Relaxed structures: InGa4AsSb4

Biaxial strain was applied to InGa4AsSb4 in the (11-20) plane. Positive strain is tensile. Indices refer to the conventional cell of the ordered crystal (R3m). The atoms and the rest of the lattice relaxed, so that the only stress is the imposed one.

InGa4AsSb4 (R3m), -0.5% biaxial strain in the (11-20) plane, relaxed in PBE (VASP):
{"group": "Cm", "cell": {"a": 7.569, "b": 4.405, "c": 18.059, "beta": 98.03}, "sites": [["As", "2a", 0.3481, 0.5, 0.5451], ["Ga", "2a", 0.0025, 0, 0.0067], ["Ga", "2a", 0.1948, 0, 0.5844], ["Ga", "2a", 0.3021, 0.5, 0.4058], ["Ga", "2a", 0.4026, 0, 0.2063], ["In", "2a", 0.1002, 0.5, 0.7978], ["Sb", "2a", 0.0519, 0, 0.1565], ["Sb", "2a", 0.1518, 0.5, 0.9568], ["Sb", "2a", 0.2445, 0, 0.7345], ["Sb", "2a", 0.4514, 0, 0.356]]}

InGa4AsSb4 (R3m), +0.5% biaxial strain in the (11-20) plane, relaxed in PBE (VASP):
{"group": "Cm", "cell": {"a": 7.645, "b": 4.379, "c": 18.24, "beta": 98.03}, "sites": [["As", "2a", 0.3484, 0.5, 0.5448], ["Ga", "2a", 0.0021, 0, 0.0069], ["Ga", "2a", 0.1948, 0, 0.5847], ["Ga", "2a", 0.3017, 0.5, 0.406], ["Ga", "2a", 0.4018, 0, 0.2065], ["In", "2a", 0.0985, 0.5, 0.798], ["Sb", "2a", 0.0524, 0, 0.1563], ["Sb", "2a", 0.1527, 0.5, 0.9566], ["Sb", "2a", 0.2452, 0, 0.7344], ["Sb", "2a", 0.4523, 0, 0.3558]]}

InGa4AsSb4 (R3m), +1% biaxial strain in the (11-20) plane, relaxed in PBE (VASP):
{"group": "Cm", "cell": {"a": 7.683, "b": 4.366, "c": 18.331, "beta": 98.03}, "sites": [["As", "2a", 0.1515, 0, 0.4554], ["Ga", "2a", 0.0986, 0.5, 0.7934], ["Ga", "2a", 0.1986, 0, 0.5939], ["Ga", "2a", 0.3052, 0.5, 0.4151], ["Ga", "2a", 0.4982, 0.5, 0.993], ["In", "2a", 0.4022, 0, 0.2019], ["Sb", "2a", 0.0474, 0.5, 0.6443], ["Sb", "2a", 0.2544, 0.5, 0.2656], ["Sb", "2a", 0.3469, 0, 0.0435], ["Sb", "2a", 0.4473, 0.5, 0.8438]]}

InGa4AsSb4 (R3m), +1% biaxial strain in the (11-20) plane, other dimensions held, relaxed in PBE (VASP):
{"group": "Cm", "cell": {"a": 7.683, "b": 4.392, "c": 18.331, "beta": 98.03}, "sites": [["As", "2a", 0.3484, 0.5, 0.5446], ["Ga", "2a", 0.002, 0, 0.0069], ["Ga", "2a", 0.1949, 0, 0.5849], ["Ga", "2a", 0.3016, 0.5, 0.406], ["Ga", "2a", 0.4017, 0, 0.2065], ["In", "2a", 0.0985, 0.5, 0.7979], ["Sb", "2a", 0.0525, 0, 0.1562], ["Sb", "2a", 0.1527, 0.5, 0.9565], ["Sb", "2a", 0.2455, 0, 0.7346], ["Sb", "2a", 0.4523, 0, 0.3557]]}
